Relaxed structures: RhAl

In RhAl, a fraction x of the Rh atoms was replaced by Ru. Every composition used one cell of 8 atoms with 4 of these sites, and the atoms and the lattice relaxed.

RhAl (Pm-3m), relaxed in optB86b-vdW (VASP):
{"group": "Pm-3m", "cell": {"a": 2.988}, "sites": [["Al", "1a", 0, 0, 0], ["Rh", "1b", 0.5, 0.5, 0.5]]}

RhAl (Pm-3m), relaxed in revTPSS (VASP):
{"group": "Pm-3m", "cell": {"a": 2.976}, "sites": [["Al", "1a", 0, 0, 0], ["Rh", "1b", 0.5, 0.5, 0.5]]}

RuRh3Al4 (Im-3m), relaxed in PBEsol (our DFT code):
{"group": "Im-3m", "cell": {"a": 5.939}, "sites": [["Al", "8c", 0.25, 0.25, 0.25], ["Rh", "6b", 0, 0, 0.5], ["Ru", "2a", 0, 0, 0]]}

RuRhAl2 (P4/mmm), relaxed in optB86b-vdW (VASP):
{"group": "P4/mmm", "cell": {"a": 4.218, "c": 2.996}, "sites": [["Al", "2f", 0, 0.5, 0], ["Rh", "1b", 0, 0, 0.5], ["Ru", "1d", 0.5, 0.5, 0.5]]}

RuRhAl2 (P4/mmm), relaxed in revTPSS (VASP):
{"group": "P4/mmm", "cell": {"a": 4.202, "c": 2.985}, "sites": [["Al", "2f", 0, 0.5, 0], ["Rh", "1b", 0, 0, 0.5], ["Ru", "1d", 0.5, 0.5, 0.5]]}

Ru3RhAl4 (Im-3m), relaxed in r2SCAN (our DFT code):
{"group": "Im-3m", "cell": {"a": 5.96}, "sites": [["Al", "8c", 0.25, 0.25, 0.25], ["Rh", "2a", 0, 0, 0], ["Ru", "6b", 0, 0, 0.5]]}

Ru3RhAl4 (Im-3m), relaxed in PBEsol (our DFT code):
{"group": "Im-3m", "cell": {"a": 5.948}, "sites": [["Al", "8c", 0.25, 0.25, 0.25], ["Rh", "2a", 0, 0, 0], ["Ru", "6b", 0, 0, 0.5]]}

RuAl (Pm-3m), relaxed in optB86b-vdW (VASP):
{"group": "Pm-3m", "cell": {"a": 2.992}, "sites": [["Al", "1a", 0, 0, 0], ["Ru", "1b", 0.5, 0.5, 0.5]]}
